Hg2Zn3S5 (R3m)

The starting structure is that of ZnS (R3m), with 2/5 of the Zn replaced by Hg in one ordered arrangement.

PBEsol: plane-wave DFT, gave the structure
PET-OMat-S: machine-learned potential, relaxed for itself
r2SCAN: meta-GGA DFT, at the PBEsol geometry

Computing times, on virtual CPUs of a shared Intel Xeon (Granite Rapids) server
Method | k-points | One run
PBEsol | 7×7×7 | 1.8 min on 2 CPUs
r2SCAN | 7×7×7 | 87 s on 1 CPU
PET-OMat-S | n/a | under 1 s on 1 CPU
One run is the wall time to compute the 10-atom cell from scratch, at fixed geometry with those k-points, plus any analysis of its bands, orbitals and charges, which differs between methods.

Spin-orbit coupling is left out of the properties listed below, though the crystal holds Hg. The formation energy's elemental references include the S8 molecule.

The crystal is trigonal (R3m). Its primitive cell in extended XYZ format, in Å:
10
Lattice="-1.9532 -3.3831 0 1.9532 -3.3831 0 -1.9532 1.1277 16.2789" pbc="T T T"
S -1.953 -3.383 15.105
S 0 -2.255 12.079
S -1.953 -1.128 9.043
S 0 -2.255 6.001
S -1.953 -3.383 2.397
Zn -1.953 -3.383 12.796
Zn 0 -2.255 9.765
Zn 0 -4.511 6.721
Hg 0 -2.255 3.5
Hg 0 -2.255 16.195

Zn has 4 S at 2.31 to 2.37 Å; Hg has 4 S at 2.48 to 2.51 Å.

Property | PBEsol | PET-OMat-S | r2SCAN
Band gap (eV) | 0.30 | n/a | 0.75
Formation energy (eV/atom) | −0.542 | −0.505 | n/a
Volume per atom (Å³) | 21.51 | 22.75 | n/a
Bulk modulus (GPa) | n/a | 58 | n/a
Harmonic-mean electron mass (m_e) | 0.074 | n/a | 0.132
Harmonic-mean hole mass (m_e) | 0.22 | n/a | 0.39
Highest TO phonon at Γ (cm⁻¹) | 334 | 319 | n/a

In PBEsol the gap is direct; the valence edge is mainly S p; the conduction edge is mainly Hg s and S s. The force field Stillinger-Weber disagrees on the bulk modulus, giving 86 GPa.

At 0 K, PBEsol finds no imaginary vibration at the zone centre.